Y2Co5Sb2 (P4/mmm)

Y2Co5Sb2 was derived from Y2Rh5P2 (P4/mmm) by replacing Rh by Co, then replacing P by Sb.

How was it computed?
PBEsol: plane-wave DFT (VASP), gave the structure
HSE06: hybrid DFT (our DFT code), at the PBEsol geometry

Computing times, on virtual CPUs of a shared AMD EPYC server
Method | k-points | One run
PBEsol (VASP) | 8×8×4 | not given
MS-PBEl (VASP) | 8×8×4 | not given
r2SCAN (our DFT code) | 8×8×4 | 63 s on 1 CPU
HSE06 (our DFT code) | 8×8×4 | 84 s on 12 CPUs
HSEsol (our DFT code) | 8×8×4 | 70 s on 12 CPUs
PBEsol+DMFT (w2dynamics) | 8×8×4 | not given
One run is the wall time to compute the 9-atom cell from scratch, at fixed geometry with those k-points, plus any analysis of its bands, orbitals and charges, which differs between methods. DMFT's k-points and times are for primitive cells, which can have fewer atoms, and one run covers its bands and all the iterations of its loop.

A machine-learned potential finds that this structure, once disturbed, distorts and gains at least 160 meV per atom. The anisotropy is the energy with the spins across an axis, as a mean over such directions, less that with them along it. Here that axis is the crystal's main axis of symmetry. It is the spin-orbit part alone, with no dipolar or shape energy, for a perfectly ordered crystal at 0 K, from the magnetic force theorem on a finer k-mesh than the one listed (in the first method, 15×15×8). In tests on 17 metals, PBEsol gave the measured sign for 16, but came within a factor of two for only 10. HSE06 tends to make a metal's bands too wide and its moments too large, so a GGA is often nearer to measurement. Bulk Y2Co5Sb2 was computed with parallel spins. At its relaxed geometry under PBEsol, one antiparallel start ends within 15 meV per magnetic atom, so the true order is left open.

Where are the atoms?
data_Y2Co5Sb2
_symmetry_space_group_name_H-M 'P4/mmm'
_symmetry_Int_Tables_number 123
_cell_length_a 4.262
_cell_length_b 4.262
_cell_length_c 8.231
_cell_angle_alpha 90
_cell_angle_beta 90
_cell_angle_gamma 90
loop_
_atom_site_label
_atom_site_fract_x
_atom_site_fract_y
_atom_site_fract_z
Sb1 0.5 0.5 0.3276
Y1 0 0 0
Y2 0 0 0.5
Co1 0.5 0.5 0
Co2 0 0.5 0.1815

What does the calculation predict?
Formation energy (eV/atom): PBEsol gives −0.113
Spin moment per atom (μB): PBEsol gives 0.46, HSE06 gives 0.79
Volume per atom (Å³): PBEsol gives 16.61
Magnetocrystalline anisotropy (positive for an easy axis), in meV/atom: PBEsol gives −0.007

It has no band gap in PBEsol, and the states at the Fermi level are mainly Co d. It has none in HSE06 or HSEsol either. Local-orbital LDA in the program CP2K has no result, as it didn't converge within the allowed steps. Dynamical mean-field theory (PBEsol+DMFT in w2dynamics; U = 7.3 eV and J = 0.88 eV on Co d; a static U of 2 eV on Sb p) describes the paramagnet at 600 K. Such results depend on U and J, and some true Mott insulators stay metals. The paramagnet is a metal whose quasiparticles are damped, so its mass enhancement is rough. It has a mass enhancement of 2.2 and unscreened d moments of up to 1.1 μB.

What is known of its stability?
At 0 K, PBEsol in our DFT code finds no imaginary vibration at the zone centre, though LDA in our DFT code finds a vibration that is very soft or unstable.